CsRbLiSb (P21/m)

This crystal was modelled from CsRbAgSb (P21/m) by replacing Ag by Li.

Method
Our DFT code relaxed the cell in r2SCAN, with our DFT code's soft PAW datasets, plane waves to 500 eV, Gaussian smearing of 0.02 eV. A copy was also relaxed with PBEsol (our DFT code), the machine-learned potential SevenNet-0+D3(BJ) and r2SCAN+rVV10 (our DFT code).

Computing times, on virtual CPUs of a shared AMD EPYC server
Method | k-points | One run
r2SCAN (our DFT code) | 4×4×4 | 57 s on 1 CPU
PBEsol (our DFT code) | 4×4×4 | 48 s on 1 CPU
r2SCAN+rVV10 (our DFT code) | 4×4×4 | 44 s on 1 CPU
SCAN+rVV10 (VASP) | 4×4×4 | not given
B3LYP (VASP) | 3×3×2 | not given
HSE06 (our DFT code) | 3×3×2 | 54 s on 1 CPU
SevenNet-0+D3(BJ) | n/a | under 1 s on 1 CPU
One run is the wall time to compute the 8-atom cell from scratch, at fixed geometry with those k-points, plus any analysis of its bands, orbitals and charges, which differs between methods.

Spin-orbit coupling is left out of the properties listed below, though the crystal holds Sb.

Structure
The crystal is monoclinic, P21/m (No. 11), with a = 6.823 Å, b = 6.571 Å, c = 7.646 Å, β = 104.8°. Its sites are Rb 2e (0.209, 1/4, 0.515); Li 2a (0, 0, 0); Sb 2e (0.219, 3/4, 0.252); Cs 2e (0.553, 1/4, 0.191).

Properties
Property | r2SCAN | PBEsol | SevenNet-0+D3(BJ) | r2SCAN+rVV10
Band gap (eV) | 1.38 | 0.94 | n/a | 1.42
Formation energy (eV/atom) | −0.618 | −0.475 | −0.445 | −0.622
Volume per atom (Å³) | 41.42 | 39.69 | 40.54 | 40.21
Mean static permittivity | 11.0 | n/a | n/a | n/a
Bulk modulus (GPa) | n/a | 13 | 11 | n/a
Harmonic-mean electron mass (m_e) | 0.210 | 0.174 | n/a | 0.210
Mean electronic permittivity | 5.55 | n/a | n/a | n/a
Shear modulus (GPa) | n/a | 6 | 6 | n/a
Debye temperature from elasticity (K) | n/a | 129 | 125 | n/a
Highest TO phonon at Γ (cm⁻¹) | 443 | 437 | 328 | n/a

In r2SCAN the gap is nearly direct; the valence edge is mainly Sb p; the conduction edge is mainly Cs s, Sb s and Rb s. The hybrid B3LYP in the program VASP disagrees on the band gap, giving 1.90 eV.

Stability
At 0 K, r2SCAN finds no imaginary vibration at the zone centre.